Relaxed structures: NiMnSb

One point defect at a time was put into NiMnSb: Mn-on-Ni antisite; Sb vacancy. The perfect cell has 24 atoms. Its lattice was held, and the atoms relaxed.

A neutral Mn-on-Ni antisite in NiMnSb (F-43m), 24-atom cell, spin-polarized, relaxed in PBEsol (VASP) (doubtful):
{"group": "F-43m", "cell": {"a": 11.639}, "sites": [["Mn", "4a", 0, 0, 0], ["Mn", "16e", 0.1238, 0.1238, 0.8762], ["Mn", "16e", 0.1248, 0.1248, 0.3752], ["Ni", "4b", 0, 0, 0.5], ["Ni", "24g", 0.0008, 0.25, 0.75], ["Sb", "16e", 0.1251, 0.1251, 0.6251], ["Sb", "16e", 0.1263, 0.1263, 0.1263]]}

A neutral Sb vacancy in NiMnSb (F-43m), 24-atom cell, spin-polarized, relaxed in PBEsol (VASP):
{"group": "F-43m", "cell": {"a": 11.639}, "sites": [["Mn", "4a", 0, 0, 0], ["Mn", "4b", 0, 0, 0.5], ["Mn", "24g", 0.0031, 0.25, 0.75], ["Ni", "16e", 0.1242, 0.1242, 0.6242], ["Ni", "16e", 0.1256, 0.1256, 0.1256], ["Sb", "4c", 0.25, 0.25, 0.25], ["Sb", "24f", 0, 0, 0.248]]}
